Relaxed structures: MgAl2CGe

A uniaxial stress strained MgAl2CGe along [0001]. Positive strain is tensile. Indices refer to the conventional cell of the ordered crystal (P3m1). The atoms and the rest of the lattice relaxed, so that the only stress is the imposed one.

MgAl2CGe (P3m1), unstable to distortion according to a learned potential, relaxed in r2SCAN (VASP):
{"group": "P3m1", "cell": {"a": 3.748, "c": 6.295}, "sites": [["Al", "1a", 0, 0, 0.3929], ["Al", "1c", "2/3", "1/3", 0.6675], ["C", "1a", 0, 0, 0.7205], ["Ge", "1c", "2/3", "1/3", 0.236], ["Mg", "1b", "1/3", "2/3", 0.983]]}

MgAl2CGe (P3m1), unstable to distortion according to a learned potential, relaxed in PBE (Quantum ESPRESSO):
{"group": "P3m1", "cell": {"a": 3.761, "c": 6.411}, "sites": [["Al", "1a", 0, 0, 0.3968], ["Al", "1c", "2/3", "1/3", 0.6693], ["C", "1a", 0, 0, 0.7207], ["Ge", "1c", "2/3", "1/3", 0.2342], ["Mg", "1b", "1/3", "2/3", 0.979]]}

MgAl2CGe (P3m1), -2.4% uniaxial strain along [0001], relaxed in r2SCAN (VASP):
{"group": "P3m1", "cell": {"a": 3.765, "c": 6.144}, "sites": [["Al", "1a", 0, 0, 0.3907], ["Al", "1c", "2/3", "1/3", 0.6693], ["C", "1a", 0, 0, 0.7233], ["Ge", "1c", "2/3", "1/3", 0.2342], ["Mg", "1b", "1/3", "2/3", 0.9825]]}

MgAl2CGe (P3m1), -2.4% uniaxial strain along [0001], relaxed in PBE (Quantum ESPRESSO):
{"group": "P3m1", "cell": {"a": 3.781, "c": 6.258}, "sites": [["Al", "1a", 0, 0, 0.3948], ["Al", "1c", "2/3", "1/3", 0.6706], ["C", "1a", 0, 0, 0.7236], ["Ge", "1c", "2/3", "1/3", 0.2327], ["Mg", "1b", "1/3", "2/3", 0.9783]]}

MgAl2CGe (P3m1), -1.2% uniaxial strain along [0001], relaxed in r2SCAN (VASP):
{"group": "P3m1", "cell": {"a": 3.756, "c": 6.22}, "sites": [["Al", "1a", 0, 0, 0.3919], ["Al", "1c", "2/3", "1/3", 0.6683], ["C", "1a", 0, 0, 0.722], ["Ge", "1c", "2/3", "1/3", 0.2352], ["Mg", "1b", "1/3", "2/3", 0.9827]]}

MgAl2CGe (P3m1), -1.2% uniaxial strain along [0001], relaxed in PBE (Quantum ESPRESSO):
{"group": "P3m1", "cell": {"a": 3.771, "c": 6.335}, "sites": [["Al", "1a", 0, 0, 0.3959], ["Al", "1c", "2/3", "1/3", 0.6698], ["C", "1a", 0, 0, 0.7222], ["Ge", "1c", "2/3", "1/3", 0.2335], ["Mg", "1b", "1/3", "2/3", 0.9785]]}

MgAl2CGe (P3m1), +1.2% uniaxial strain along [0001], relaxed in r2SCAN (VASP):
{"group": "P3m1", "cell": {"a": 3.739, "c": 6.371}, "sites": [["Al", "1a", 0, 0, 0.394], ["Al", "1c", "2/3", "1/3", 0.6671], ["C", "1a", 0, 0, 0.719], ["Ge", "1c", "2/3", "1/3", 0.2366], ["Mg", "1b", "1/3", "2/3", 0.9833]]}

MgAl2CGe (P3m1), +1.2% uniaxial strain along [0001], relaxed in PBE (Quantum ESPRESSO):
{"group": "P3m1", "cell": {"a": 3.751, "c": 6.489}, "sites": [["Al", "1a", 0, 0, 0.3979], ["Al", "1c", "2/3", "1/3", 0.6691], ["C", "1a", 0, 0, 0.7191], ["Ge", "1c", "2/3", "1/3", 0.2346], ["Mg", "1b", "1/3", "2/3", 0.9793]]}

MgAl2CGe (P3m1), +2.4% uniaxial strain along [0001], relaxed in r2SCAN (VASP):
{"group": "P3m1", "cell": {"a": 3.729, "c": 6.447}, "sites": [["Al", "1a", 0, 0, 0.3952], ["Al", "1c", "2/3", "1/3", 0.667], ["C", "1a", 0, 0, 0.7176], ["Ge", "1c", "2/3", "1/3", 0.2369], ["Mg", "1b", "1/3", "2/3", 0.9834]]}

MgAl2CGe (P3m1), +2.4% uniaxial strain along [0001], relaxed in PBE (Quantum ESPRESSO):
{"group": "P3m1", "cell": {"a": 3.741, "c": 6.566}, "sites": [["Al", "1a", 0, 0, 0.399], ["Al", "1c", "2/3", "1/3", 0.6692], ["C", "1a", 0, 0, 0.7176], ["Ge", "1c", "2/3", "1/3", 0.2348], ["Mg", "1b", "1/3", "2/3", 0.9794]]}

MgAl2CGe (P3m1), +2.4% uniaxial strain along [0001], other dimensions held, relaxed in r2SCAN (VASP):
{"group": "P3m1", "cell": {"a": 3.748, "c": 6.447}, "sites": [["Al", "1a", 0, 0, 0.3945], ["Al", "1c", "2/3", "1/3", 0.6668], ["C", "1a", 0, 0, 0.7169], ["Ge", "1c", "2/3", "1/3", 0.2375], ["Mg", "1b", "1/3", "2/3", 0.9844]]}

MgAl2CGe (P3m1), +2.4% uniaxial strain along [0001], other dimensions held, relaxed in PBE (Quantum ESPRESSO):
{"group": "P3m1", "cell": {"a": 3.761, "c": 6.566}, "sites": [["Al", "1a", 0, 0, 0.3982], ["Al", "1c", "2/3", "1/3", 0.6692], ["C", "1a", 0, 0, 0.7167], ["Ge", "1c", "2/3", "1/3", 0.2354], ["Mg", "1b", "1/3", "2/3", 0.9806]]}
